Relaxed structures: NbZrCN

A uniaxial stress strained NbZrCN along [100]. Positive strain is tensile. The atoms and the rest of the lattice relaxed, so that the only stress is the imposed one.

NbZrCN (P4/mmm), -0.5% uniaxial strain along [100], relaxed in PBEsol (GPAW):
{"group": "Pmmm", "cell": {"a": 3.152, "b": 3.175, "c": 4.537}, "sites": [["C", "1f", 0.5, 0.5, 0], ["N", "1c", 0, 0, 0.5], ["Nb", "1a", 0, 0, 0], ["Zr", "1h", 0.5, 0.5, 0.5]]}

NbZrCN (P4/mmm), -1% uniaxial strain along [100], relaxed in PBEsol (GPAW):
{"group": "Pmmm", "cell": {"a": 3.136, "b": 3.182, "c": 4.54}, "sites": [["C", "1f", 0.5, 0.5, 0], ["N", "1c", 0, 0, 0.5], ["Nb", "1a", 0, 0, 0], ["Zr", "1h", 0.5, 0.5, 0.5]]}

NbZrCN (P4/mmm), -1.5% uniaxial strain along [100], relaxed in PBEsol (GPAW):
{"group": "Pmmm", "cell": {"a": 3.121, "b": 3.188, "c": 4.542}, "sites": [["C", "1f", 0.5, 0.5, 0], ["N", "1c", 0, 0, 0.5], ["Nb", "1a", 0, 0, 0], ["Zr", "1h", 0.5, 0.5, 0.5]]}

NbZrCN (P4/mmm), -1.5% uniaxial strain along [100], other dimensions held, relaxed in PBEsol (GPAW):
{"group": "Pmmm", "cell": {"a": 3.121, "b": 3.168, "c": 4.534}, "sites": [["C", "1f", 0.5, 0.5, 0], ["N", "1c", 0, 0, 0.5], ["Nb", "1a", 0, 0, 0], ["Zr", "1h", 0.5, 0.5, 0.5]]}
